Relaxed structures: Sc2Ru3Ni

In Sc2Ru3Ni, a fraction x of the Sc atoms was replaced by Y. Every composition used one cell of 12 atoms with 4 of these sites, and the atoms and the lattice relaxed.

Sc2Ru3Ni (R-3m), relaxed in PBEsol (VASP):
{"group": "R-3m", "cell": {"a": 5.06, "c": 12.337}, "sites": [["Ni", "3a", 0, 0, 0], ["Ru", "9d", 0, 0.5, 0.5], ["Sc", "6c", 0, 0, 0.3765]]}

YSc3Ru6Ni2 (R3m), relaxed in PBEsol (VASP):
{"group": "R3m", "cell": {"a": 5.09, "c": 24.953}, "sites": [["Ni", "3a", 0, 0, 0.0002], ["Ni", "3a", 0, 0, 0.4997], ["Ru", "9b", 0.0006, 0.5003, 0.2515], ["Ru", "9b", 0.1673, 0.3345, 0.0822], ["Sc", "3a", 0, 0, 0.313], ["Sc", "3a", 0, 0, 0.6882], ["Sc", "3a", 0, 0, 0.8099], ["Y", "3a", 0, 0, 0.188]]}

YScRu3Ni (R3m), relaxed in r2SCAN (VASP):
{"group": "R3m", "cell": {"a": 5.157, "c": 12.74}, "sites": [["Ni", "3a", 0, 0, 0.9997], ["Ru", "9b", 0.0006, 0.5003, 0.5007], ["Sc", "3a", 0, 0, 0.622], ["Y", "3a", 0, 0, 0.3762]]}

YScRu3Ni (R3m), relaxed in PBEsol (VASP):
{"group": "R3m", "cell": {"a": 5.121, "c": 12.61}, "sites": [["Ni", "3a", 0, 0, 0.9997], ["Ru", "9b", 0.0006, 0.5003, 0.5006], ["Sc", "3a", 0, 0, 0.6226], ["Y", "3a", 0, 0, 0.376]]}

Y3ScRu6Ni2 (R3m), relaxed in PBEsol (VASP):
{"group": "R3m", "cell": {"a": 5.151, "c": 25.466}, "sites": [["Ni", "3a", 0, 0, 0.5003], ["Ni", "3a", 0, 0, 0.9999], ["Ru", "9b", 0.0009, 0.5005, 0.7511], ["Ru", "9b", 0.1669, 0.3337, 0.582], ["Sc", "3a", 0, 0, 0.1887], ["Y", "3a", 0, 0, 0.3107], ["Y", "3a", 0, 0, 0.6883], ["Y", "3a", 0, 0, 0.8129]]}

Y2Ru3Ni (R-3m), relaxed in r2SCAN (VASP):
{"group": "R-3m", "cell": {"a": 5.218, "c": 13.003}, "sites": [["Ni", "3a", 0, 0, 0], ["Ru", "9d", 0, 0.5, 0.5], ["Y", "6c", 0, 0, 0.377]]}
